Relaxed structures: Ca2Ge4AsP3

Shear strain was applied to Ca2Ge4AsP3 between [010] and [001]. The strain is the decrease of the right angle between them, in hundredths of a radian. Indices refer to the conventional cell of the ordered crystal (Pm). On the hexagonal axes of the simpler crystal in which As and P aren't told apart, [010] is of the type <11-20>. Only the atoms relaxed in the strained cells.

Ca2Ge4AsP3 (Pm), relaxed in r2SCAN+rVV10 (our DFT code):
{"group": "Pm", "cell": {"a": 6.646, "b": 3.848, "c": 8.447, "beta": 105.12}, "sites": [["As", "1b", 0.09, 0.5, 0.7696], ["Ca", "1a", 0.9987, 0, 0.0056], ["Ca", "1b", 0.504, 0.5, 0.0026], ["Ge", "1a", 0.2146, 0, 0.6192], ["Ge", "1a", 0.7911, 0, 0.376], ["Ge", "1b", 0.2918, 0.5, 0.3737], ["Ge", "1b", 0.6997, 0.5, 0.622], ["P", "1a", 0.411, 0, 0.2307], ["P", "1a", 0.5889, 0, 0.7677], ["P", "1b", 0.9101, 0.5, 0.233]]}

Ca2Ge4AsP3 (Pm), relaxed in LDA (VASP):
{"group": "Pm", "cell": {"a": 6.591, "b": 3.821, "c": 8.277, "beta": 105.27}, "sites": [["As", "1b", 0.0904, 0.5, 0.7713], ["Ca", "1a", 0.9984, 0, 0.0061], ["Ca", "1b", 0.5044, 0.5, 0.0025], ["Ge", "1a", 0.2136, 0, 0.6165], ["Ge", "1a", 0.7922, 0, 0.3787], ["Ge", "1b", 0.2925, 0.5, 0.3753], ["Ge", "1b", 0.6987, 0.5, 0.6196], ["P", "1a", 0.4106, 0, 0.2288], ["P", "1a", 0.5897, 0, 0.7694], ["P", "1b", 0.9095, 0.5, 0.2319]]}

Ca2Ge4AsP3 (Pm), relaxed in r2SCAN+rVV10+SOC (our DFT code):
{"group": "Pm", "cell": {"a": 6.643, "b": 3.849, "c": 8.447, "beta": 105.09}, "sites": [["As", "1b", 0.0901, 0.5, 0.7695], ["Ca", "1a", 0.9987, 0, 0.0056], ["Ca", "1b", 0.504, 0.5, 0.0025], ["Ge", "1a", 0.2146, 0, 0.6191], ["Ge", "1a", 0.7911, 0, 0.3762], ["Ge", "1b", 0.2917, 0.5, 0.3737], ["Ge", "1b", 0.6999, 0.5, 0.6218], ["P", "1a", 0.411, 0, 0.2308], ["P", "1a", 0.589, 0, 0.7675], ["P", "1b", 0.9101, 0.5, 0.2332]]}

Ca2Ge4AsP3 (Pm), relaxed in rev-vdW-DF2 (CP2K):
{"group": "Pm", "cell": {"a": 6.744, "b": 3.899, "c": 8.613, "beta": 105.07}, "sites": [["As", "1b", 0.0921, 0.5, 0.7756], ["Ca", "1a", 0.9986, 0, 0.006], ["Ca", "1b", 0.5042, 0.5, 0.003], ["Ge", "1a", 0.2169, 0, 0.6237], ["Ge", "1a", 0.7893, 0, 0.3713], ["Ge", "1b", 0.2903, 0.5, 0.3686], ["Ge", "1b", 0.7008, 0.5, 0.627], ["P", "1a", 0.4085, 0, 0.2232], ["P", "1a", 0.5916, 0, 0.7757], ["P", "1b", 0.9076, 0.5, 0.2258]]}

Ca2Ge4AsP3 (Pm), +2.25% shear strain between [010] and [001], relaxed in r2SCAN+rVV10 (our DFT code):
10
Lattice="-3.8479 -0.0426 0.0002 -0.0193 -1.7071 6.4221 0.0967 8.448 -0.0328" pbc="T T T"
As -1.856 6.327 0.552
Ge -3.776 4.824 1.356
Ge -1.908 2.635 1.863
P -3.829 1.205 2.633
Ca -1.931 -0.86 3.237
P 0.06 5.48 3.756
Ge -1.859 4.04 4.473
Ge 0.002 1.825 5.071
P -1.918 0.393 5.838
Ca -0.02 -1.657 6.413

Ca2Ge4AsP3 (Pm), +2.25% shear strain between [010] and [001], relaxed in rVV10 (our DFT code):
10
Lattice="-3.9161 -0.0441 0 -0.0196 -1.7416 6.545 0.0984 8.7449 0.0001" pbc="T T T"
As -1.88 6.615 0.607
Ge -3.831 5.069 1.432
Ge -1.955 2.659 1.893
P 0.009 1.226 2.67
Ca -1.965 -0.874 3.302
P -3.845 5.723 3.875
Ge -1.879 4.278 4.593
Ge -0.01 1.833 5.155
P -1.962 0.358 5.937
Ca -0.02 -1.685 6.534

Ca2Ge4AsP3 (Pm), +2.25% shear strain between [010] and [001], relaxed in rev-vdW-DF2 (CP2K):
10
Lattice="-3.8992 -0.0434 0.0001 -0.0195 -1.7343 6.5165 0.098 8.6144 -0.0249" pbc="T T T"
As -1.876 6.5 0.58
Ge -3.822 4.955 1.397
Ge -1.939 2.648 1.884
P 0.014 1.213 2.657
Ca -1.957 -0.871 3.285
P -3.833 5.614 3.836
Ge -1.879 4.166 4.551
Ge -0.003 1.829 5.135
P -1.949 0.349 5.909
Ca -0.02 -1.68 6.507

Ca2Ge4AsP3 (Pm), +4.5% shear strain between [010] and [001], relaxed in r2SCAN+rVV10 (our DFT code):
10
Lattice="-3.8479 -0.0851 0.0003 -0.0385 -1.7071 6.4221 0.1933 8.448 -0.0328" pbc="T T T"
As -1.79 6.304 0.552
Ge -3.705 4.783 1.354
Ge -1.891 2.612 1.865
P -3.809 1.163 2.634
Ca -1.938 -0.881 3.236
P 0.119 5.479 3.756
Ge -1.795 4.02 4.47
Ge 0.005 1.822 5.073
P -1.911 0.373 5.838
Ca -0.039 -1.657 6.413

Ca2Ge4AsP3 (Pm), +4.5% shear strain between [010] and [001], relaxed in rVV10 (our DFT code):
10
Lattice="-3.9161 -0.0881 0 -0.0392 -1.7416 6.545 0.1968 8.7449 0.0001" pbc="T T T"
As -1.8 6.595 0.605
Ge -3.745 5.029 1.429
Ge -1.952 2.632 1.896
P 0.017 1.224 2.672
Ca -1.972 -0.896 3.302
P -3.772 5.681 3.874
Ge -1.8 4.261 4.589
Ge -0.021 1.828 5.158
P -1.967 0.334 5.939
Ca -0.04 -1.684 6.534

Ca2Ge4AsP3 (Pm), +4.5% shear strain between [010] and [001], relaxed in rev-vdW-DF2 (CP2K):
10
Lattice="-3.8992 -0.0868 0.0003 -0.039 -1.7343 6.5165 0.1959 8.6144 -0.0249" pbc="T T T"
As -1.803 6.479 0.579
Ge -3.743 4.916 1.395
Ge -1.929 2.622 1.887
P 0.027 1.212 2.658
Ca -1.963 -0.892 3.285
P -3.766 5.571 3.835
Ge -1.807 4.148 4.548
Ge -0.006 1.825 5.138
P -1.949 0.327 5.91
Ca -0.039 -1.679 6.507

Ca2Ge4AsP3 (Pm), +6.75% shear strain between [010] and [001], relaxed in r2SCAN+rVV10 (our DFT code):
10
Lattice="-3.8479 -0.1277 0.0005 -0.0578 -1.7071 6.4221 0.29 8.448 -0.0328" pbc="T T T"
As -1.722 6.282 0.55
Ge -3.633 4.745 1.35
Ge -1.875 2.586 1.871
P -3.79 1.121 2.635
Ca -1.944 -0.901 3.236
P 0.179 5.479 3.754
Ge -1.729 4.004 4.464
Ge 0.006 1.817 5.079
P -1.905 0.352 5.84
Ca -0.059 -1.657 6.413

Ca2Ge4AsP3 (Pm), +6.75% shear strain between [010] and [001], relaxed in rVV10 (our DFT code):
10
Lattice="-3.9161 -0.1322 0 -0.0588 -1.7416 6.545 0.2951 8.7449 0.0001" pbc="T T T"
As -1.72 6.575 0.601
Ge -3.657 4.993 1.425
Ge -1.951 2.602 1.901
P 0.024 1.22 2.675
Ca -1.98 -0.917 3.302
P -3.699 5.641 3.871
Ge -1.719 4.247 4.584
Ge -0.032 1.82 5.163
P -1.973 0.309 5.942
Ca -0.059 -1.684 6.534

Ca2Ge4AsP3 (Pm), +6.75% shear strain between [010] and [001], relaxed in LDA (VASP):
10
Lattice="-3.8207 -0.1251 0.0009 -0.0573 -1.6914 6.3695 0.2879 8.2772 -0.0573" pbc="T T T"
As -1.718 6.165 0.531
Ge -3.62 4.622 1.321
Ge -1.849 2.542 1.849
P -3.756 1.077 2.605
Ca -1.931 -0.893 3.212
P 0.17 5.367 3.711
Ge -1.731 3.891 4.408
Ge 0.019 1.788 5.031
P -1.885 0.322 5.782
Ca -0.057 -1.637 6.358

Ca2Ge4AsP3 (Pm), +6.75% shear strain between [010] and [001], relaxed in r2SCAN+rVV10+SOC (our DFT code):
10
Lattice="-3.8492 -0.1276 0.0005 -0.0578 -1.7058 6.4204 0.2901 8.4451 -0.0319" pbc="T T T"
As -1.723 6.28 0.551
Ge -3.635 4.743 1.35
Ge -1.875 2.586 1.871
P -3.791 1.121 2.635
Ca -1.945 -0.9 3.235
P 0.178 5.477 3.754
Ge -1.731 4.003 4.464
Ge 0.007 1.818 5.078
P -1.906 0.353 5.839
Ca -0.059 -1.655 6.411

Ca2Ge4AsP3 (Pm), +6.75% shear strain between [010] and [001], relaxed in rev-vdW-DF2 (CP2K):
10
Lattice="-3.8992 -0.1302 0.0004 -0.0585 -1.7343 6.5165 0.2939 8.6144 -0.0249" pbc="T T T"
As -1.728 6.458 0.577
Ge -3.664 4.878 1.391
Ge -1.92 2.594 1.892
P 0.039 1.21 2.661
Ca -1.97 -0.913 3.285
P -3.698 5.53 3.833
Ge -1.734 4.133 4.543
Ge -0.01 1.818 5.143
P -1.949 0.303 5.913
Ca -0.058 -1.679 6.507
